Relaxed structures: LiCd2GaSe4

In LiCd2GaSe4, every Se atom was replaced by S or Te. Each began in the structure of LiCd2GaSe4, and the atoms and the lattice relaxed within its symmetry.

LiCd2GaSe4 (I-4), relaxed in revM06 (VASP):
{"group": "I-4", "cell": {"a": 5.903, "c": 11.842}, "sites": [["Cd", "2b", 0, 0, 0.5], ["Cd", "2d", 0, 0.5, 0.75], ["Ga", "2c", 0, 0.5, 0.25], ["Li", "2a", 0, 0, 0], ["Se", "8g", 0.2209, 0.2585, 0.1277]]}

LiCd2GaSe4 (I-4), relaxed in HSE06 (VASP):
{"group": "I-4", "cell": {"a": 5.912, "c": 11.887}, "sites": [["Cd", "2b", 0, 0, 0.5], ["Cd", "2d", 0, 0.5, 0.75], ["Ga", "2c", 0, 0.5, 0.25], ["Li", "2a", 0, 0, 0], ["Se", "8g", 0.2222, 0.2586, 0.1279]]}

LiCd2GaSe4 (I-4), relaxed in LDA (SIESTA):
{"group": "I-4", "cell": {"a": 5.82, "c": 11.656}, "sites": [["Cd", "2b", 0, 0, 0.5], ["Cd", "2d", 0, 0.5, 0.75], ["Ga", "2c", 0, 0.5, 0.25], ["Li", "2a", 0, 0, 0], ["Se", "8g", 0.2223, 0.2538, 0.1257]]}

LiCd2GaTe4 (I-4), relaxed in r2SCAN (GPAW):
{"group": "I-4", "cell": {"a": 6.352, "c": 12.773}, "sites": [["Cd", "2b", 0, 0, 0.5], ["Cd", "2d", 0, 0.5, 0.75], ["Ga", "2c", 0, 0.5, 0.25], ["Li", "2a", 0, 0, 0], ["Te", "8g", 0.2286, 0.2578, 0.1271]]}

LiCd2GaTe4 (I-4), relaxed in revM06 (VASP):
{"group": "I-4", "cell": {"a": 6.353, "c": 12.776}, "sites": [["Cd", "2b", 0, 0, 0.5], ["Cd", "2d", 0, 0.5, 0.75], ["Ga", "2c", 0, 0.5, 0.25], ["Li", "2a", 0, 0, 0], ["Te", "8g", 0.2268, 0.2575, 0.1271]]}

LiCd2GaTe4 (I-4), relaxed in HSE06 (VASP):
{"group": "I-4", "cell": {"a": 6.363, "c": 12.804}, "sites": [["Cd", "2b", 0, 0, 0.5], ["Cd", "2d", 0, 0.5, 0.75], ["Ga", "2c", 0, 0.5, 0.25], ["Li", "2a", 0, 0, 0], ["Te", "8g", 0.2277, 0.2571, 0.127]]}

LiCd2GaTe4 (I-4), relaxed in LDA (SIESTA):
{"group": "I-4", "cell": {"a": 6.25, "c": 12.542}, "sites": [["Cd", "2b", 0, 0, 0.5], ["Cd", "2d", 0, 0.5, 0.75], ["Ga", "2c", 0, 0.5, 0.25], ["Li", "2a", 0, 0, 0], ["Te", "8g", 0.2282, 0.253, 0.1251]]}

LiCd2GaS4 (I-4), held on the lattice of LiCd2GaSe4, relaxed in PBEsol (VASP):
{"group": "I-4", "cell": {"a": 5.867, "c": 11.803}, "sites": [["Cd", "2b", 0, 0, 0.5], ["Cd", "2d", 0, 0.5, 0.75], ["Ga", "2c", 0, 0.5, 0.25], ["Li", "2a", 0, 0, 0], ["S", "8g", 0.2288, 0.2702, 0.1328]]}

LiCd2GaS4 (I-4), held on the lattice of LiCd2GaSe4, relaxed in HSE06 (VASP):
{"group": "I-4", "cell": {"a": 5.913, "c": 11.888}, "sites": [["Cd", "2b", 0, 0, 0.5], ["Cd", "2d", 0, 0.5, 0.75], ["Ga", "2c", 0, 0.5, 0.25], ["Li", "2a", 0, 0, 0], ["S", "8g", 0.2277, 0.2719, 0.1336]]}
